Relaxed structures: C4Te6

Hydrostatic pressure was applied to C4Te6. The atoms and the lattice relaxed at each pressure.

C4Te6 (P21/c), relaxed in LDA (Quantum ESPRESSO):
{"group": "P2_1/c", "cell": {"a": 6.18, "b": 7.552, "c": 10.929, "beta": 105.02}, "sites": [["C", "4e", 0.0722, 0.509, 0.964], ["C", "4e", 0.2242, 0.1798, 0.1051], ["Te", "4e", 0.0528, 0.726, 0.8389], ["Te", "4e", 0.324, 0.183, 0.4648], ["Te", "4e", 0.4134, 0.5219, 0.7052]]}

C4Te6 (P21/c), relaxed in r2SCAN+D3(BJ) (VASP):
{"group": "P2_1/c", "cell": {"a": 6.426, "b": 7.681, "c": 11.309, "beta": 105.31}, "sites": [["C", "4e", 0.069, 0.5083, 0.9643], ["C", "4e", 0.2176, 0.1841, 0.1026], ["Te", "4e", 0.0454, 0.7216, 0.8449], ["Te", "4e", 0.3081, 0.1808, 0.4674], ["Te", "4e", 0.3945, 0.5187, 0.6939]]}

C4Te6 (P21/c), relaxed in SCAN+rVV10 (VASP):
{"group": "P2_1/c", "cell": {"a": 6.488, "b": 7.582, "c": 11.296, "beta": 104.86}, "sites": [["C", "4e", 0.0687, 0.5085, 0.9644], ["C", "4e", 0.2187, 0.1826, 0.1052], ["Te", "4e", 0.0449, 0.7234, 0.8428], ["Te", "4e", 0.3088, 0.1818, 0.4685], ["Te", "4e", 0.3976, 0.5202, 0.6986]]}

C4Te6 (P21/c), relaxed in HSE06+D3(BJ) (our DFT code) (doubtful: it relaxed to a cell whose proportions differ from the given one's by over 8%):
{"group": "P2_1/c", "cell": {"a": 6.151, "b": 7.655, "c": 10.874, "beta": 106.36}, "sites": [["C", "4e", 0.0727, 0.5102, 0.9645], ["C", "4e", 0.217, 0.1787, 0.0975], ["Te", "4e", 0.055, 0.7301, 0.8483], ["Te", "4e", 0.3173, 0.1798, 0.4643], ["Te", "4e", 0.401, 0.5248, 0.693]]}

C4Te6 (P21/c), at 2 GPa, relaxed in rVV10 (our DFT code):
{"group": "P2_1/c", "cell": {"a": 6.336, "b": 7.428, "c": 11.124, "beta": 106.92}, "sites": [["C", "4e", 0.0722, 0.5112, 0.9663], ["C", "4e", 0.2172, 0.1649, 0.0997], ["Te", "4e", 0.059, 0.743, 0.8512], ["Te", "4e", 0.3138, 0.1894, 0.465], ["Te", "4e", 0.4067, 0.5406, 0.701]]}

C4Te6 (P21/c), at 2 GPa, relaxed in LDA (Quantum ESPRESSO):
{"group": "P2_1/c", "cell": {"a": 6.02, "b": 7.382, "c": 10.683, "beta": 107.02}, "sites": [["C", "4e", 0.0754, 0.5113, 0.9655], ["C", "4e", 0.2207, 0.1662, 0.0991], ["Te", "4e", 0.0651, 0.7418, 0.8467], ["Te", "4e", 0.3269, 0.1885, 0.4614], ["Te", "4e", 0.4183, 0.5364, 0.7086]]}

C4Te6 (P21/c), at 2 GPa, relaxed in r2SCAN+D3(BJ) (VASP):
{"group": "P2_1/c", "cell": {"a": 6.181, "b": 7.538, "c": 10.918, "beta": 106.84}, "sites": [["C", "4e", 0.0733, 0.5106, 0.9651], ["C", "4e", 0.2166, 0.1731, 0.0979], ["Te", "4e", 0.0572, 0.7349, 0.8492], ["Te", "4e", 0.3163, 0.184, 0.4641], ["Te", "4e", 0.4033, 0.5312, 0.6966]]}

C4Te6 (P21/c), at 2 GPa, relaxed in SCAN+rVV10 (VASP):
{"group": "P2_1/c", "cell": {"a": 6.198, "b": 7.49, "c": 10.887, "beta": 106.61}, "sites": [["C", "4e", 0.0737, 0.5111, 0.9655], ["C", "4e", 0.217, 0.1711, 0.0983], ["Te", "4e", 0.058, 0.7373, 0.8485], ["Te", "4e", 0.3181, 0.1847, 0.4639], ["Te", "4e", 0.4055, 0.5329, 0.6997]]}

C4Te6 (P21/c), at 2 GPa, relaxed in HSE06+D3(BJ) (our DFT code):
{"group": "P2_1/c", "cell": {"a": 6.024, "b": 7.455, "c": 10.611, "beta": 107.53}, "sites": [["C", "4e", 0.0753, 0.5121, 0.9652], ["C", "4e", 0.2165, 0.169, 0.095], ["Te", "4e", 0.0627, 0.7417, 0.8512], ["Te", "4e", 0.3216, 0.1835, 0.4625], ["Te", "4e", 0.409, 0.5352, 0.6986]]}

C4Te6 (P21/c), at 4 GPa, relaxed in rVV10 (our DFT code):
{"group": "P2_1/c", "cell": {"a": 6.218, "b": 7.285, "c": 10.945, "beta": 107.85}, "sites": [["C", "4e", 0.074, 0.512, 0.9667], ["C", "4e", 0.2157, 0.1572, 0.098], ["Te", "4e", 0.0663, 0.749, 0.3538], ["Te", "4e", 0.3156, 0.1942, 0.4631], ["Te", "4e", 0.4127, 0.547, 0.7063]]}

C4Te6 (P21/c), at 4 GPa, relaxed in LDA (Quantum ESPRESSO):
{"group": "P2_1/c", "cell": {"a": 5.931, "b": 7.138, "c": 10.623, "beta": 108.34}, "sites": [["C", "4e", 0.0762, 0.5117, 0.9659], ["C", "4e", 0.2196, 0.1541, 0.0976], ["Te", "4e", 0.0725, 0.7469, 0.351], ["Te", "4e", 0.3252, 0.198, 0.4587], ["Te", "4e", 0.4284, 0.5455, 0.7177]]}

C4Te6 (P21/c), at 4 GPa, relaxed in r2SCAN+D3(BJ) (VASP):
{"group": "P2_1/c", "cell": {"a": 6.064, "b": 7.385, "c": 10.714, "beta": 107.77}, "sites": [["C", "4e", 0.0754, 0.5118, 0.9656], ["C", "4e", 0.2154, 0.165, 0.0957], ["Te", "4e", 0.0643, 0.7438, 0.8517], ["Te", "4e", 0.3191, 0.1881, 0.462], ["Te", "4e", 0.4096, 0.5387, 0.7017]]}

C4Te6 (P21/c), at 4 GPa, relaxed in SCAN+rVV10 (VASP):
{"group": "P2_1/c", "cell": {"a": 6.091, "b": 7.302, "c": 10.688, "beta": 107.59}, "sites": [["C", "4e", 0.0757, 0.5124, 0.9662], ["C", "4e", 0.2159, 0.1611, 0.0961], ["Te", "4e", 0.0651, 0.7478, 0.8512], ["Te", "4e", 0.3207, 0.19, 0.4616], ["Te", "4e", 0.4123, 0.5421, 0.706]]}

C4Te6 (P21/c), at 4 GPa, relaxed in HSE06+D3(BJ) (our DFT code):
{"group": "P2_1/c", "cell": {"a": 5.945, "b": 7.27, "c": 10.483, "beta": 108.45}, "sites": [["C", "4e", 0.0767, 0.5131, 0.9657], ["C", "4e", 0.2159, 0.161, 0.0938], ["Te", "4e", 0.0683, 0.7494, 0.3538], ["Te", "4e", 0.3224, 0.1886, 0.4607], ["Te", "4e", 0.4147, 0.5428, 0.7052]]}

C4Te6 (P21/c), at 8 GPa, relaxed in rVV10 (our DFT code) (doubtful):
{"group": "P2_1/c", "cell": {"a": 6.029, "b": 7.068, "c": 10.747, "beta": 109.55}, "sites": [["C", "4e", 0.0753, 0.5122, 0.9666], ["C", "4e", 0.2131, 0.1454, 0.0949], ["Te", "4e", 0.0767, 0.7382, 0.3576], ["Te", "4e", 0.3151, 0.2043, 0.4584], ["Te", "4e", 0.4232, 0.5549, 0.7163]]}

C4Te6 (P21/c), at 8 GPa, relaxed in LDA (Quantum ESPRESSO):
{"group": "P2_1/c", "cell": {"a": 5.807, "b": 6.896, "c": 10.441, "beta": 109.6}, "sites": [["C", "4e", 0.0767, 0.5123, 0.9656], ["C", "4e", 0.2135, 0.1379, 0.0926], ["Te", "4e", 0.0818, 0.7337, 0.3543], ["Te", "4e", 0.3239, 0.2075, 0.4547], ["Te", "4e", 0.4366, 0.5552, 0.7267]]}

C4Te6 (P21/c), at 8 GPa, relaxed in r2SCAN+D3(BJ) (VASP):
{"group": "P2_1/c", "cell": {"a": 5.882, "b": 7.096, "c": 10.546, "beta": 109.36}, "sites": [["C", "4e", 0.0767, 0.512, 0.9656], ["C", "4e", 0.2133, 0.1507, 0.093], ["Te", "4e", 0.075, 0.7434, 0.3555], ["Te", "4e", 0.3191, 0.1997, 0.4575], ["Te", "4e", 0.4228, 0.5483, 0.7142]]}

C4Te6 (P21/c), at 8 GPa, relaxed in SCAN+rVV10 (VASP):
{"group": "P2_1/c", "cell": {"a": 5.856, "b": 7.094, "c": 10.479, "beta": 109.28}, "sites": [["C", "4e", 0.077, 0.5122, 0.9657], ["C", "4e", 0.2139, 0.1487, 0.0917], ["Te", "4e", 0.0759, 0.7417, 0.3545], ["Te", "4e", 0.3233, 0.2, 0.4561], ["Te", "4e", 0.4255, 0.5494, 0.7166]]}
